IrCu4Al3 (P3m1)

IrCu4Al3 was modelled from AgCu4Al3 (P3m1; itself made from Cu by substitution) by replacing Ag by Ir.

How was it computed?
We optimised the atoms and lattice with plane-wave r2SCAN in our DFT code, keeping the symmetry. For comparison we relaxed it with PBEsol (our DFT code).

Computing times, on virtual CPUs of a shared AMD EPYC server
Method | k-points | One run
r2SCAN (our DFT code) | 16×16×2 | 77 s on 1 CPU
PBEsol (our DFT code) | 16×16×2 | 45 s on 1 CPU
MS2 (GPAW) | 16×16×2 | not given
OFR2 (VASP) | 16×16×2 | not given
HSE06 (our DFT code) | 13×13×2 | 48 s on 6 CPUs
One run is the wall time to compute the 8-atom cell from scratch, at fixed geometry with those k-points, plus any analysis of its bands, orbitals and charges, which differs between methods.

The resistivity is only the part that phonons cause in a perfect, ordered crystal, by the Boltzmann equation with harmonic phonons and no thermal expansion. In tests, half of 74 compounds measured 1.1 to 2 times r2SCAN's value, or 1.2 to 2.1 times PBEsol's, in part from their defects. A quarter measured more, carbides often several times as much, and a few about a third less than was computed. Spin-orbit coupling is left out, and can matter with Ir: in tests with Ta, W, Re, Ir and Pt, leaving it out put the resistivity 4 to 36% low. The mean over directions is the inverse of the mean conductivity, and is near a polycrystal's value.

Where are the atoms?
The crystal is trigonal (P3m1). Its primitive cell in fractional coordinates:
a, b, c = 2.742, 2.742, 16.352 Å; α, β, γ = 90°, 90°, 120°
Al 0.3333 0.6667 0.4917
Al 0.6667 0.3333 0.6315
Al 0 0 0.881
Cu 0.3333 0.6667 0.0024
Cu 0.6667 0.3333 0.1233
Cu 0.3333 0.6667 0.2414
Cu 0.3333 0.6667 0.7561
Ir 0 0 0.3727

What does the calculation predict?
Formation energy (eV/atom): r2SCAN gives −0.095, PBEsol gives −0.074
Volume per atom (Å³): r2SCAN gives 13.31, PBEsol gives 13.23
Resistivity from phonons at 300 K (mean over directions), in μΩ cm: r2SCAN gives 14.5, PBEsol gives 15.9
Bulk modulus (GPa): PBEsol gives 147

It has no band gap in r2SCAN. It has none in HSE06 either.

What is known of its stability?
At 0 K, r2SCAN finds no imaginary vibration in a supercell of 400 atoms.